Relaxed structures: Ge2SbAlTe5

The Ge and Sb atoms of Ge2SbAlTe5 were arranged in different patterns on the sites that they share. All patterns used one cell of 18 atoms with 6 of these sites, and the atoms and the lattice relaxed.

Ge2SbAlTe5 (P3m1), P3m1 order with 20% unlike pairs, relaxed in rev-vdW-DF2 (VASP):
{"group": "P3m1", "cell": {"a": 4.185, "c": 16.858}, "sites": [["Al", "1a", 0, 0, 0.3182], ["Ge", "1b", "1/3", "2/3", 0.8996], ["Ge", "1c", "2/3", "1/3", 0.107], ["Sb", "1a", 0, 0, 0.6752], ["Te", "1a", 0, 0, 0.009], ["Te", "1b", "1/3", "2/3", 0.216], ["Te", "1b", "1/3", "2/3", 0.5717], ["Te", "1c", "2/3", "1/3", 0.4009], ["Te", "1c", "2/3", "1/3", 0.8024]]}

Ge2SbAlTe5 (P3m1), P3m1 order with 40% unlike pairs, relaxed in rev-vdW-DF2 (VASP):
{"group": "P3m1", "cell": {"a": 4.164, "c": 17.245}, "sites": [["Al", "1a", 0, 0, 0.3232], ["Ge", "1a", 0, 0, 0.6633], ["Ge", "1c", "2/3", "1/3", 0.1145], ["Sb", "1b", "1/3", "2/3", 0.8945], ["Te", "1a", 0, 0, 0.0153], ["Te", "1b", "1/3", "2/3", 0.2179], ["Te", "1b", "1/3", "2/3", 0.579], ["Te", "1c", "2/3", "1/3", 0.4017], ["Te", "1c", "2/3", "1/3", 0.7905]]}

Ge2SbAlTe5 (P3m1), P3m1 order with 30% unlike pairs, relaxed in rev-vdW-DF2 (VASP):
{"group": "P3m1", "cell": {"a": 4.173, "c": 34.129}, "sites": [["Al", "1a", 0, 0, 0.3386], ["Al", "1a", 0, 0, 0.8407], ["Ge", "1a", 0, 0, 0.671], ["Ge", "1b", "1/3", "2/3", 0.0482], ["Ge", "1c", "2/3", "1/3", 0.4435], ["Ge", "1c", "2/3", "1/3", 0.9456], ["Sb", "1a", 0, 0, 0.1592], ["Sb", "1b", "1/3", "2/3", 0.5544], ["Te", "1a", 0, 0, 0.4931], ["Te", "1a", 0, 0, 0.9951], ["Te", "1b", "1/3", "2/3", 0.2107], ["Te", "1b", "1/3", "2/3", 0.3909], ["Te", "1b", "1/3", "2/3", 0.7134], ["Te", "1b", "1/3", "2/3", 0.8927], ["Te", "1c", "2/3", "1/3", 0.0972], ["Te", "1c", "2/3", "1/3", 0.2984], ["Te", "1c", "2/3", "1/3", 0.6067], ["Te", "1c", "2/3", "1/3", 0.8007]]}

Ge2SbAlTe5 (P3m1), P3m1 order with 10% unlike pairs, relaxed in rev-vdW-DF2 (VASP):
{"group": "P3m1", "cell": {"a": 4.136, "c": 34.545}, "sites": [["Al", "1a", 0, 0, 0.3286], ["Al", "1a", 0, 0, 0.8423], ["Ge", "1a", 0, 0, 0.1592], ["Ge", "1a", 0, 0, 0.6771], ["Ge", "1b", "1/3", "2/3", 0.0526], ["Ge", "1c", "2/3", "1/3", 0.9474], ["Sb", "1b", "1/3", "2/3", 0.5609], ["Sb", "1c", "2/3", "1/3", 0.4406], ["Te", "1a", 0, 0, 0.4997], ["Te", "1a", 0, 0, 0.993], ["Te", "1b", "1/3", "2/3", 0.2021], ["Te", "1b", "1/3", "2/3", 0.3847], ["Te", "1b", "1/3", "2/3", 0.7195], ["Te", "1b", "1/3", "2/3", 0.8902], ["Te", "1c", "2/3", "1/3", 0.0972], ["Te", "1c", "2/3", "1/3", 0.29], ["Te", "1c", "2/3", "1/3", 0.6141], ["Te", "1c", "2/3", "1/3", 0.8006]]}
